Relaxed structures: Re

Hydrostatic pressure was applied to Re. The atoms and the lattice relaxed at each pressure.

Re (P63/mmc), at 5 GPa, relaxed in r2SCAN (VASP):
{"group": "P6_3/mmc", "cell": {"a": 2.745, "c": 4.451}, "sites": [["Re", "2c", "1/3", "2/3", 0.25]]}

Re (P63/mmc), at 5 GPa, relaxed in LDA (Quantum ESPRESSO):
{"group": "P6_3/mmc", "cell": {"a": 2.725, "c": 4.405}, "sites": [["Re", "2c", "1/3", "2/3", 0.25]]}

Re (P63/mmc), at 5 GPa, relaxed in PBE (SIESTA):
{"group": "P6_3/mmc", "cell": {"a": 2.764, "c": 4.476}, "sites": [["Re", "2c", "1/3", "2/3", 0.25]]}

Re (P63/mmc), at 10 GPa, relaxed in r2SCAN (VASP):
{"group": "P6_3/mmc", "cell": {"a": 2.735, "c": 4.434}, "sites": [["Re", "2c", "1/3", "2/3", 0.25]]}

Re (P63/mmc), at 10 GPa, relaxed in LDA (Quantum ESPRESSO):
{"group": "P6_3/mmc", "cell": {"a": 2.715, "c": 4.389}, "sites": [["Re", "2c", "1/3", "2/3", 0.25]]}

Re (P63/mmc), at 10 GPa, relaxed in PBE (SIESTA):
{"group": "P6_3/mmc", "cell": {"a": 2.752, "c": 4.459}, "sites": [["Re", "2c", "1/3", "2/3", 0.25]]}

Re (P63/mmc), at 15 GPa, relaxed in r2SCAN (VASP):
{"group": "P6_3/mmc", "cell": {"a": 2.724, "c": 4.417}, "sites": [["Re", "2c", "1/3", "2/3", 0.25]]}

Re (P63/mmc), at 15 GPa, relaxed in LDA (Quantum ESPRESSO):
{"group": "P6_3/mmc", "cell": {"a": 2.705, "c": 4.373}, "sites": [["Re", "2c", "1/3", "2/3", 0.25]]}

Re (P63/mmc), at 15 GPa, relaxed in PBE (SIESTA):
{"group": "P6_3/mmc", "cell": {"a": 2.742, "c": 4.443}, "sites": [["Re", "2c", "1/3", "2/3", 0.25]]}
